Relaxed structures: MgCaCl4

In a sheet of MgCaCl4, every Ca atom was replaced by Cu or Cd. Each began in the structure of MgCaCl4, and the atoms and the in-plane lattice relaxed within its symmetry.

A sheet of MgCuCl4, spin-polarized, unstable to distortion according to a learned potential, relaxed in PBE (GPAW):
6
Lattice="3.6635 0 0 0 6.1241 0 0 0 15.6788" pbc="T T F"
Cl 1.832 1.108 6.487
Cl 0 4.09 6.456
Mg 0 0 7.839
Cu 1.832 3.062 7.839
Cl 0 2.035 9.223
Cl 1.832 5.016 9.192

A sheet of MgCdCl4, relaxed in PBE (GPAW):
6
Lattice="3.7695 0 0 0 6.5718 0 0 0 15.7961" pbc="T T F"
Cl 1.885 1.011 6.507
Cl 0 4.477 6.47
Mg 0 0 7.898
Cd 1.885 3.286 7.898
Cl 0 2.095 9.326
Cl 1.885 5.56 9.289
